Relaxed structures: In2GaSb3

In In2GaSb3, one Ga atom in 5 was replaced by Si or Cd. All runs used one cell of 30 atoms, in which the atoms and the lattice relaxed.

In2GaSb3 (I-4m2), relaxed in PBE (VASP):
{"group": "I-4m2", "cell": {"a": 4.579, "c": 19.664}, "sites": [["Ga", "2a", 0, 0, 0], ["In", "4e", 0, 0, 0.3366], ["Sb", "2d", 0, 0.5, 0.75], ["Sb", "4f", 0, 0.5, 0.0762]]}

In2GaSb3 (I-4m2), relaxed in rSCAN (VASP):
{"group": "I-4m2", "cell": {"a": 4.529, "c": 19.426}, "sites": [["Ga", "2a", 0, 0, 0], ["In", "4e", 0, 0, 0.3368], ["Sb", "2d", 0, 0.5, 0.75], ["Sb", "4f", 0, 0.5, 0.0761]]}

Si substituting for Ga in In2GaSb3 (I-4m2), 1 in 5, relaxed in PBE (VASP):
{"group": "I-4", "cell": {"a": 10.261, "c": 19.619}, "sites": [["Ga", "8g", 0.1028, 0.2992, 0.5015], ["In", "4e", 0, 0, 0.3372], ["In", "8g", 0.0946, 0.2996, 0.8365], ["In", "8g", 0.1017, 0.2994, 0.1635], ["Sb", "2c", 0, 0.5, 0.25], ["Sb", "4f", 0, 0.5, 0.5759], ["Sb", "8g", 0.0968, 0.7985, 0.4238], ["Sb", "8g", 0.0979, 0.8051, 0.0754], ["Sb", "8g", 0.1025, 0.7994, 0.7481], ["Si", "2a", 0, 0, 0]]}

Cd substituting for Ga in In2GaSb3 (I-4m2), 1 in 5, spin-polarized, relaxed in PBE (VASP):
{"group": "I-4", "cell": {"a": 10.319, "c": 19.526}, "sites": [["Cd", "2a", 0, 0, 0], ["Ga", "8g", 0.0934, 0.3, 0.4986], ["In", "4e", 0, 0, 0.3364], ["In", "8g", 0.1, 0.3008, 0.1633], ["In", "8g", 0.1048, 0.3011, 0.8366], ["Sb", "2c", 0, 0.5, 0.25], ["Sb", "4f", 0, 0.5, 0.5767], ["Sb", "8g", 0.0971, 0.8014, 0.7518], ["Sb", "8g", 0.1044, 0.7898, 0.0776], ["Sb", "8g", 0.1047, 0.8027, 0.4239]]}

Cd substituting for Ga in In2GaSb3 (I-4m2), 1 in 5, spin-polarized, relaxed in rSCAN (VASP):
{"group": "I-4", "cell": {"a": 10.176, "c": 19.3}, "sites": [["Cd", "2a", 0, 0, 0], ["Ga", "8g", 0.0931, 0.3001, 0.4984], ["In", "4e", 0, 0, 0.3365], ["In", "8g", 0.0993, 0.3008, 0.1632], ["In", "8g", 0.1053, 0.3009, 0.8367], ["Sb", "2c", 0, 0.5, 0.25], ["Sb", "4f", 0, 0.5, 0.5765], ["Sb", "8g", 0.097, 0.8012, 0.7519], ["Sb", "8g", 0.1046, 0.7895, 0.0776], ["Sb", "8g", 0.1052, 0.8028, 0.4239]]}
